Relaxed structures: V2PdAuS4

In V2PdAuS4, every Au atom was replaced by Cu, As or Ag. Each began in the structure of V2PdAuS4, and the atoms and the lattice relaxed within its symmetry.

V2PdAuS4 (P-3m1), relaxed in r2SCAN+SOC:
{"group": "P-3m1", "cell": {"a": 3.172, "c": 15.004}, "sites": [["Au", "1b", 0, 0, 0.5], ["Pd", "1a", 0, 0, 0], ["S", "2c", 0, 0, 0.1524], ["S", "2c", 0, 0, 0.3446], ["V", "2d", "1/3", "2/3", 0.2489]]}

V2PdCuS4 (P-3m1), relaxed in PBEsol:
{"group": "P-3m1", "cell": {"a": 3.098, "c": 14.653}, "sites": [["Cu", "1b", 0, 0, 0.5], ["Pd", "1a", 0, 0, 0], ["S", "2c", 0, 0, 0.1545], ["S", "2c", 0, 0, 0.3536], ["V", "2d", "1/3", "2/3", 0.2542]]}

V2PdCuS4 (P-3m1), relaxed in r2SCAN+SOC:
{"group": "P-3m1", "cell": {"a": 3.167, "c": 14.675}, "sites": [["Cu", "1b", 0, 0, 0.5], ["Pd", "1a", 0, 0, 0], ["S", "2c", 0, 0, 0.1558], ["S", "2c", 0, 0, 0.3534], ["V", "2d", "1/3", "2/3", 0.2545]]}

V2PdAsS4 (P-3m1), unstable to distortion according to a learned potential, relaxed in PBEsol:
{"group": "P-3m1", "cell": {"a": 3.09, "c": 15.441}, "sites": [["As", "1b", 0, 0, 0.5], ["Pd", "1a", 0, 0, 0], ["S", "2c", 0, 0, 0.1467], ["S", "2c", 0, 0, 0.3358], ["V", "2d", "1/3", "2/3", 0.2415]]}

V2PdAsS4 (P-3m1), unstable to distortion according to a learned potential, relaxed in r2SCAN+SOC:
{"group": "P-3m1", "cell": {"a": 3.151, "c": 15.495}, "sites": [["As", "1b", 0, 0, 0.5], ["Pd", "1a", 0, 0, 0], ["S", "2c", 0, 0, 0.1476], ["S", "2c", 0, 0, 0.3348], ["V", "2d", "1/3", "2/3", 0.2416]]}

V2PdAgS4 (P-3m1), relaxed in r2SCAN+SOC:
{"group": "P-3m1", "cell": {"a": 3.17, "c": 15.171}, "sites": [["Ag", "1b", 0, 0, 0.5], ["Pd", "1a", 0, 0, 0], ["S", "2c", 0, 0, 0.1507], ["S", "2c", 0, 0, 0.3413], ["V", "2d", "1/3", "2/3", 0.2463]]}
